Be2Hg3SSe4 (R3m)

This crystal was modelled from Mg2Cd3SSe4 (R3m; itself made from CdSe by substitution) by replacing Cd by Hg, then replacing Mg by Be.

How was it computed?
The geometry is from r2SCAN (VASP, 450 eV cutoff) under symmetry constraints. Single-point runs followed with the hybrid HSE06 (VASP). Values from PBEsol (VASP) follow a separate relaxation.

Computing times, on virtual CPUs of a shared Intel Xeon server
Method | k-points | One run
r2SCAN (VASP) | 7×7×2 | 3.2 min on 4 CPUs
PBEsol (VASP) | 7×7×2 | 2.5 min on 1 CPU
HSE12s (VASP) | 4×4×1 | 3.8 min on 4 CPUs
HSE06 (VASP) | 4×4×1 | 3.3 min on 4 CPUs
One run is the wall time to compute the 10-atom cell from scratch, at fixed geometry with those k-points, plus any analysis of its bands, orbitals and charges, which differs between methods.

A machine-learned potential finds that this structure, once disturbed, distorts and gains at least 63 meV per atom. Spin-orbit coupling is left out of the properties listed below, though the crystal holds Hg. The formation energy's elemental references include the S8 molecule.

Where are the atoms?
The crystal is trigonal (R3m). Its primitive cell in fractional coordinates:
a, b, c = 3.995, 3.995, 17.244 Å; α, β, γ = 96.65°, 96.65°, 60°
Be 0.0029 0.0029 0.0088
Be 0.7969 0.7969 0.3908
S 0.4525 0.4525 0.3576
Se 0.6571 0.6571 0.9714
Se 0.2478 0.2478 0.7433
Se 0.8393 0.8393 0.518
Se 0.0455 0.0455 0.1365
Hg 0.6064 0.6064 0.8192
Hg 0.1976 0.1976 0.5927
Hg 0.4039 0.4039 0.2118

What is known of its stability?
At 0 K, the machine-learned potential MACE-MPA-0 finds it unstable, with imaginary vibration in a supercell of 40 atoms (down to 65i cm⁻¹).

What does the calculation predict?
Property | Method and value
Band gap (eV) | r2SCAN gives 0.21, HSE06 gives 0.73, PBEsol gives 0.00
Formation energy (eV/atom) | r2SCAN gives −0.384, PBEsol gives −0.312
Volume per atom (Å³) | r2SCAN gives 23.62, PBEsol gives 23.14

The r2SCAN gap is so narrow that the bands may be crossed or inverted. mBJ in the program VASP has no result, as it failed a test of convergence.